Relaxed structures: SnMo3S8

One point defect at a time was put into SnMo3S8: S vacancy (site 3 of 4); Sn-on-S antisite (site 3 of 4); S-on-Mo antisite (site 2 of 2). The perfect cell has 36 atoms. Its lattice was held, and the atoms relaxed.

A neutral S vacancy (site 3 of 4) in SnMo3S8 (P-6m2), 36-atom cell, relaxed in PBE+D3(BJ) (VASP):
{"group": "P31m", "cell": {"a": 5.643, "c": 23.943}, "sites": [["Mo", "1a", 0, 0, 0.4991], ["Mo", "2b", "1/3", "2/3", 0.4992], ["Mo", "3c", 0, 0.6591, 0.2514], ["Mo", "3c", 0, 0.6667, 0.7489], ["S", "1a", 0, 0, 0.1919], ["S", "1a", 0, 0, 0.685], ["S", "1a", 0, 0, 0.8128], ["S", "2b", "1/3", "2/3", 0.1864], ["S", "2b", "1/3", "2/3", 0.3152], ["S", "2b", "1/3", "2/3", 0.685], ["S", "2b", "1/3", "2/3", 0.8128], ["S", "3c", 0, 0.6653, 0.9307], ["S", "3c", 0, 0.6668, 0.4353], ["S", "3c", 0, 0.6668, 0.5631], ["S", "3c", 0, 0.6685, 0.0701], ["Sn", "1a", 0, 0, 0.9998], ["Sn", "2b", "1/3", "2/3", 0.0007]]}

A neutral Sn-on-S antisite (site 3 of 4) in SnMo3S8 (P-6m2), 36-atom cell, relaxed in PBE+D3(BJ) (VASP):
{"group": "P31m", "cell": {"a": 5.643, "c": 23.943}, "sites": [["Mo", "1a", 0, 0, 0.5027], ["Mo", "2b", "1/3", "2/3", 0.5015], ["Mo", "3c", 0, 0.6559, 0.2453], ["Mo", "3c", 0, 0.6667, 0.7499], ["S", "1a", 0, 0, 0.1867], ["S", "1a", 0, 0, 0.686], ["S", "1a", 0, 0, 0.8139], ["S", "2b", "1/3", "2/3", 0.1806], ["S", "2b", "1/3", "2/3", 0.3098], ["S", "2b", "1/3", "2/3", 0.686], ["S", "2b", "1/3", "2/3", 0.8137], ["S", "3c", 0, 0.6639, 0.9298], ["S", "3c", 0, 0.6647, 0.5657], ["S", "3c", 0, 0.67, 0.0693], ["S", "3c", 0, 0.6711, 0.4376], ["Sn", "1a", 0, 0, 0.3353], ["Sn", "1a", 0, 0, 0.9984], ["Sn", "2b", "1/3", "2/3", 0.0003]]}

A neutral S-on-Mo antisite (site 2 of 2) in SnMo3S8 (P-6m2), 36-atom cell, relaxed in PBE+D3(BJ) (VASP):
{"group": "Amm2", "cell": {"a": 23.943, "b": 9.774, "c": 5.643}, "sites": [["Mo", "4c", 0.2477, 0, 0.6643], ["Mo", "4d", 0, 0.1614, 0.4935], ["Mo", "8f", 0.2477, 0.1667, 0.1644], ["S", "2a", 0, 0, 0.1282], ["S", "4c", 0.0645, 0, 0.6467], ["S", "4c", 0.1838, 0, 0.9975], ["S", "4c", 0.3116, 0, 0.9978], ["S", "4c", 0.4303, 0, 0.6641], ["S", "8f", 0.0638, 0.1781, 0.159], ["S", "8f", 0.1837, 0.1665, 0.4979], ["S", "8f", 0.3116, 0.1667, 0.4977], ["S", "8f", 0.4303, 0.1667, 0.1641], ["Sn", "2b", 0.5, 0, 0.9975], ["Sn", "4e", 0.5, 0.1667, 0.4975]]}
